Relaxed structures: SnGeSi2O8

In SnGeSi2O8, every Ge atom was replaced by C, Hf or Pb. Each began in the structure of SnGeSi2O8, and the atoms and the lattice relaxed within its symmetry.

SnPbSi2O8 (Pmmm), held on the lattice of SnGeSi2O8, relaxed in PBEsol (Quantum ESPRESSO):
{"group": "Pmmm", "cell": {"a": 2.868, "b": 6.192, "c": 6.298}, "sites": [["O", "2m", 0, 0.2786, 0], ["O", "2n", 0, 0.231, 0.5], ["O", "2s", 0.5, 0, 0.1728], ["O", "2t", 0.5, 0.5, 0.3206], ["Pb", "1d", 0.5, 0, 0.5], ["Si", "1a", 0, 0, 0], ["Si", "1g", 0, 0.5, 0.5], ["Sn", "1f", 0.5, 0.5, 0]]}
